Relaxed structures: HfTi2VO8

In HfTi2VO8, a fraction x of the Ti atoms was replaced by W. Every composition used one cell of 12 atoms with 2 of these sites, and the atoms and the lattice relaxed.

HfTi2VO8 (Pm), spin-polarized, relaxed in PBEsol (VASP):
{"group": "Pm", "cell": {"a": 6.005, "b": 3.772, "c": 9.078, "beta": 91.39}, "sites": [["Hf", "1b", 0.5087, 0.5, 0.8647], ["O", "1a", 0.024, 0, 0.5707], ["O", "1a", 0.244, 0, 0.2656], ["O", "1a", 0.5637, 0, 0.9333], ["O", "1a", 0.7452, 0, 0.2538], ["O", "1b", 0.2306, 0.5, 0.7569], ["O", "1b", 0.4584, 0.5, 0.0939], ["O", "1b", 0.7441, 0.5, 0.7187], ["O", "1b", 0.9844, 0.5, 0.4082], ["Ti", "1a", 0.4956, 0, 0.1479], ["Ti", "1b", 0.9991, 0.5, 0.6238], ["V", "1a", 0.0022, 0, 0.3624]]}
